Crystal record: As3Fe2AlO9 (Cmmm)

As3Fe2AlO9 was derived from Bi3Fe2AlO9 (C2/m; itself made from BiFeO3 by substitution) by replacing Bi by As.

Method
We optimised the atoms and lattice with plane-wave PBEsol in VASP, keeping the symmetry. For comparison we relaxed it with the machine-learned potential PET-OMat-S.

Computing times, on virtual CPUs of a shared server
Method | k-points | One run
PBEsol (VASP) | 6×6×8 | 2.8 min on 12 CPUs
PET-OMat-S | n/a | under 1 s on 1 CPU
One run is the wall time to compute the 15-atom cell from scratch, at fixed geometry with those k-points, plus any analysis of its bands, orbitals and charges, which differs between methods.

A machine-learned potential finds that this structure, once disturbed, distorts and gains at least 461 meV per atom. The density of states is a broadened average over interpolated bands, and can be 20% or more from the value at the Fermi level itself. PBEsol often misses the gap of magnetic compounds like this one. Bulk As3Fe2AlO9 was computed with parallel spins. At its relaxed geometry under PBEsol, one antiparallel start ends about 260 meV per magnetic atom higher, and no other order was tried.

Structure
The crystal is orthorhombic, Cmmm (No. 65), with a = 5.358 Å, b = 15.817 Å, c = 3.607 Å. Its sites are O 4i (0, 0.1439, 0), 4f (1/4, 1/4, 1/2), 8q (0.276, 0.0892, 1/2), 2b (0, 1/2, 0); Al 2c (0, 1/2, 1/2); Fe 4j (0, 0.1725, 1/2); As 4i (0, 0.3624, 0), 2a (0, 0, 0).

Stability
At 0 K, PET-OMat-S finds it unstable, with imaginary vibration at the zone centre (down to 302i cm⁻¹).

Properties
Formation energy (eV/atom): PBEsol gives −1.021
Spin moment per atom (μB): PBEsol gives 0.33
Volume per atom (Å³): PBEsol gives 10.19, PET-OMat-S gives 11.59
Density of states within 0.4 eV of E_F (states/eV per atom): PBEsol gives 0.45

It has no band gap in PBEsol, and the states at the Fermi level are mainly Fe d and As p.